Relaxed structures: CrFeH

Biaxial strain was applied to CrFeH in the (100) plane. Positive strain is tensile. The atoms and the rest of the lattice relaxed, so that the only stress is the imposed one.

CrFeH (Pmma), relaxed in r2SCAN (our DFT code):
{"group": "Pmma", "cell": {"a": 4.094, "b": 2.58, "c": 4.365}, "sites": [["Cr", "2e", 0.25, 0, 0.8031], ["Fe", "2f", 0.25, 0.5, 0.3336], ["H", "2b", 0, 0.5, 0]]}

CrFeH (Pmma), relaxed in GAM (VASP):
{"group": "Pmma", "cell": {"a": 4.108, "b": 2.59, "c": 4.383}, "sites": [["Cr", "2e", 0.25, 0, 0.8095], ["Fe", "2f", 0.25, 0.5, 0.333], ["H", "2b", 0, 0.5, 0]]}

CrFeH (Pmma), relaxed in optB88-vdW (CP2K):
{"group": "Pmma", "cell": {"a": 4.129, "b": 2.594, "c": 4.419}, "sites": [["Cr", "2e", 0.25, 0, 0.8043], ["Fe", "2f", 0.25, 0.5, 0.3364], ["H", "2b", 0, 0.5, 0]]}

CrFeH (Pmma), -0.75% biaxial strain in the (100) plane, relaxed in r2SCAN (our DFT code):
{"group": "Pmma", "cell": {"a": 4.112, "b": 2.561, "c": 4.332}, "sites": [["Cr", "2e", 0.25, 0, 0.8031], ["Fe", "2f", 0.25, 0.5, 0.3335], ["H", "2b", 0, 0.5, 0]]}

CrFeH (Pmma), -0.75% biaxial strain in the (100) plane, relaxed in PBEsol (our DFT code):
{"group": "Pmma", "cell": {"a": 4.093, "b": 2.552, "c": 4.33}, "sites": [["Cr", "2e", 0.25, 0, 0.8059], ["Fe", "2f", 0.25, 0.5, 0.3349], ["H", "2b", 0, 0.5, 0]]}

CrFeH (Pmma), -0.75% biaxial strain in the (100) plane, relaxed in GAM (VASP):
{"group": "Pmma", "cell": {"a": 4.123, "b": 2.57, "c": 4.35}, "sites": [["Cr", "2e", 0.25, 0, 0.8093], ["Fe", "2f", 0.25, 0.5, 0.333], ["H", "2b", 0, 0.5, 0]]}

CrFeH (Pmma), -0.75% biaxial strain in the (100) plane, relaxed in optB88-vdW (CP2K):
{"group": "Pmma", "cell": {"a": 4.148, "b": 2.575, "c": 4.386}, "sites": [["Cr", "2e", 0.25, 0, 0.8042], ["Fe", "2f", 0.25, 0.5, 0.3364], ["H", "2b", 0, 0.5, 0]]}

CrFeH (Pmma), +0.75% biaxial strain in the (100) plane, relaxed in r2SCAN (our DFT code):
{"group": "Pmma", "cell": {"a": 4.076, "b": 2.6, "c": 4.397}, "sites": [["Cr", "2e", 0.25, 0, 0.803], ["Fe", "2f", 0.25, 0.5, 0.3336], ["H", "2b", 0, 0.5, 0]]}

CrFeH (Pmma), +0.75% biaxial strain in the (100) plane, relaxed in PBEsol (our DFT code):
{"group": "Pmma", "cell": {"a": 4.057, "b": 2.59, "c": 4.395}, "sites": [["Cr", "2e", 0.25, 0, 0.806], ["Fe", "2f", 0.25, 0.5, 0.3349], ["H", "2b", 0, 0.5, 0]]}

CrFeH (Pmma), +0.75% biaxial strain in the (100) plane, relaxed in GAM (VASP):
{"group": "Pmma", "cell": {"a": 4.094, "b": 2.609, "c": 4.415}, "sites": [["Cr", "2e", 0.25, 0, 0.8098], ["Fe", "2f", 0.25, 0.5, 0.3329], ["H", "2b", 0, 0.5, 0]]}

CrFeH (Pmma), +0.75% biaxial strain in the (100) plane, relaxed in optB88-vdW (CP2K):
{"group": "Pmma", "cell": {"a": 4.11, "b": 2.614, "c": 4.453}, "sites": [["Cr", "2e", 0.25, 0, 0.8042], ["Fe", "2f", 0.25, 0.5, 0.3366], ["H", "2b", 0, 0.5, 0]]}

CrFeH (Pmma), +1.5% biaxial strain in the (100) plane, relaxed in r2SCAN (our DFT code):
{"group": "Pmma", "cell": {"a": 4.058, "b": 2.619, "c": 4.43}, "sites": [["Cr", "2e", 0.25, 0, 0.8031], ["Fe", "2f", 0.25, 0.5, 0.3336], ["H", "2b", 0, 0.5, 0]]}

CrFeH (Pmma), +1.5% biaxial strain in the (100) plane, relaxed in PBEsol (our DFT code):
{"group": "Pmma", "cell": {"a": 4.039, "b": 2.61, "c": 4.428}, "sites": [["Cr", "2e", 0.25, 0, 0.8061], ["Fe", "2f", 0.25, 0.5, 0.3348], ["H", "2b", 0, 0.5, 0]]}

CrFeH (Pmma), +1.5% biaxial strain in the (100) plane, relaxed in GAM (VASP):
{"group": "Pmma", "cell": {"a": 4.079, "b": 2.629, "c": 4.448}, "sites": [["Cr", "2e", 0.25, 0, 0.8101], ["Fe", "2f", 0.25, 0.5, 0.3327], ["H", "2b", 0, 0.5, 0]]}

CrFeH (Pmma), +1.5% biaxial strain in the (100) plane, relaxed in optB88-vdW (CP2K):
{"group": "Pmma", "cell": {"a": 4.092, "b": 2.633, "c": 4.486}, "sites": [["Cr", "2e", 0.25, 0, 0.8041], ["Fe", "2f", 0.25, 0.5, 0.3367], ["H", "2b", 0, 0.5, 0]]}

CrFeH (Pmma), +1.5% biaxial strain in the (100) plane, other dimensions held, relaxed in r2SCAN (our DFT code):
{"group": "Pmma", "cell": {"a": 4.094, "b": 2.619, "c": 4.43}, "sites": [["Cr", "2e", 0.25, 0, 0.8026], ["Fe", "2f", 0.25, 0.5, 0.3336], ["H", "2b", 0, 0.5, 0]]}

CrFeH (Pmma), +1.5% biaxial strain in the (100) plane, other dimensions held, relaxed in PBEsol (our DFT code):
{"group": "Pmma", "cell": {"a": 4.075, "b": 2.61, "c": 4.428}, "sites": [["Cr", "2e", 0.25, 0, 0.8058], ["Fe", "2f", 0.25, 0.5, 0.3348], ["H", "2b", 0, 0.5, 0]]}

CrFeH (Pmma), +1.5% biaxial strain in the (100) plane, other dimensions held, relaxed in GAM (VASP):
{"group": "Pmma", "cell": {"a": 4.108, "b": 2.629, "c": 4.448}, "sites": [["Cr", "2e", 0.25, 0, 0.8101], ["Fe", "2f", 0.25, 0.5, 0.3327], ["H", "2b", 0, 0.5, 0]]}

CrFeH (Pmma), +1.5% biaxial strain in the (100) plane, other dimensions held, relaxed in optB88-vdW (CP2K):
{"group": "Pmma", "cell": {"a": 4.129, "b": 2.633, "c": 4.486}, "sites": [["Cr", "2e", 0.25, 0, 0.8038], ["Fe", "2f", 0.25, 0.5, 0.3368], ["H", "2b", 0, 0.5, 0]]}
